TaMo2N3 (P-62m)

This crystal was built from TaW2N3 (P-62m; itself made from WN by substitution) by replacing W by Mo.

PBEsol: plane-wave DFT (our DFT code), gave the structure
MACE-MPA-0: machine-learned potential, relaxed for itself

Computing times, on virtual CPUs of a shared Intel Xeon (Granite Rapids) server
Method | k-points | One run
PBEsol (our DFT code) | 9×9×13 | 40 s on 1 CPU
r2SCAN (our DFT code) | 9×9×13 | 42 s on 1 CPU
MACE-MPA-0 | n/a | under 1 s on 1 CPU
One run is the wall time to compute the 6-atom cell from scratch, at fixed geometry with those k-points, plus any analysis of its bands, orbitals and charges, which differs between methods.

The plasma energy is the unscreened one, from the bands' slopes on the Fermi surface, which was sampled on a fine grid of its own, and not on the k-mesh. It is not the plasmon's energy, which is shifted by transitions between bands. Among metals that have been measured, Drude fits to optical data mostly come within 10% of such values for simple and noble metals. They are up to about 40% lower for transition metals and their compounds, and lower still for strongly correlated ones. The mean over directions is a root mean square. Spin-orbit coupling can matter with Ta: in tests on metals with 5d elements, it lowered the plasma energy by 5% typically and 17% at most. The resistivity is only the part that phonons cause in a perfect, ordered crystal, by the Boltzmann equation with harmonic phonons and no thermal expansion. In tests, half of 39 compounds measured 1.2 to 2 times PBEsol's, in part from their defects. A third measured more, carbides often several times as much, and a few somewhat less. Spin-orbit coupling is left out, and can matter with Ta: in tests with Ta, W, Re, Ir and Pt, leaving it out put the resistivity 4 to 36% low. The mean over directions is the inverse of the mean conductivity, and is near a polycrystal's value.

The crystal is hexagonal (P-62m). Its primitive cell in JSON:
{"lattice_angstrom": [[4.9815, 0.0, 0.0], [-2.4908, 4.3141, 0.0], [0.0, 0.0, 2.834]], "species": ["N", "N", "N", "Ta", "Mo", "Mo"], "fractional": [[0.6684, 0.0, 0.0], [0.3316, 0.3316, 0.0], [0.0, 0.6684, 0.0], [0.0, 0.0, 0.5], [0.3333, 0.6667, 0.5], [0.6667, 0.3333, 0.5]]}

Property | PBEsol | MACE-MPA-0
Formation energy (eV/atom) | −0.780 | −0.569
Volume per atom (Å³) | 10.15 | 10.30
Resistivity from phonons at 300 K (mean over directions), in μΩ cm | 23.3 | n/a
Drude plasma energy (mean over directions), in eV | 5.48 | n/a

It has no band gap in PBEsol, and the states at the Fermi level are mainly Mo d. Local-orbital WC in the program SIESTA disagrees on the formation energy, giving −1.006 eV/atom.

At 0 K, PBEsol finds no imaginary vibration in a supercell of 72 atoms.